Nb2Ni12P7 (P-6)

The starting structure is that of Nb2Co12P7 (P-6), with Co replaced by Ni.

Method
VASP relaxed the atoms and the lattice in PBE, with PBE PAW potentials (P, Ni_pv, Nb_pv), a 520 eV cutoff, Gaussian smearing of 0.1 eV and 4×4×8 k-points along the computed cell's own vectors. The spins are collinear and spin–orbit coupling is left out, so no moment has an orbital part. An atom's moment is the part within a sphere round it, so the atoms' moments needn't add up to the cell's.

Computing times, on virtual CPUs of a shared Intel Xeon server
Method | k-points | Work | Runs | Total CPU time
PBE (VASP) | 4×4×8 | 1 cell of 21 atoms, relaxed | 5 | 5.4 h
A total includes any relaxation, mostly from another method's geometry, and further runs for band edges, spin states, other properties or references, whose cells and meshes can differ.

The PBE formation energy is against the pure elements, each relaxed by the same method, and has no fitted corrections. In a test on known compounds, such values lay typically 0.05 eV per atom from measured enthalpies, and over 0.18 in one case of ten. It doesn't show whether the crystal is stable against other compounds.

Structure
The crystal is hexagonal (P-6). Its 21-atom cell in fractional coordinates:
a, b, c = 9.012, 9.012, 3.481 Å; α, β, γ = 90°, 90°, 120°
P 0 0 0
P 0.5802 0.7131 0.5
P 0.7071 0.1313 0
P 0.8687 0.5758 0
P 0.4242 0.2929 0
P 0.2869 0.8671 0.5
P 0.1329 0.4198 0.5
Ni 0.1085 0.8328 0
Ni 0.3937 0.4332 0.5
Ni 0.7243 0.8915 0
Ni 0.5668 0.9605 0.5
Ni 0.2177 0.0827 0.5
Ni 0.8651 0.7823 0.5
Ni 0.9173 0.1349 0.5
Ni 0.9475 0.372 0
Ni 0.628 0.5754 0
Ni 0.4246 0.0525 0
Ni 0.0395 0.6063 0.5
Ni 0.1672 0.2757 0
Nb 0.6667 0.3333 0.5
Nb 0.3333 0.6667 0

Spin moments in μB, in the same order of atoms:
PBE: 0.00 0.00 0.00 0.00 0.00 0.00 0.00 0.00 0.00 0.00 0.00 0.00 0.00 0.00 0.00 0.00 0.00 0.00 0.00 0.00 0.00

Results
Property | Method and value
Net spin moment of the 21-atom cell | PBE gives 0.00 μB
Formation energy | PBE gives −0.618 eV/atom
Volume | PBE gives 11.66 Å³ per atom

In PBE the state given has no atom with a moment of 0.1 μB or more, and no gap or one of under 0.1 eV. Its spins started with sizes of 1.5 μB on Ni. The crystal was first relaxed from a start with parallel spins, and two other patterns of signs were then tried at that geometry. Both ended with much the same moments as the first. An order that wasn't tried may lie lower. The relaxation kept the symmetry of the atoms and their starting spins. Any distortions of under 0.02 Å were then averaged out.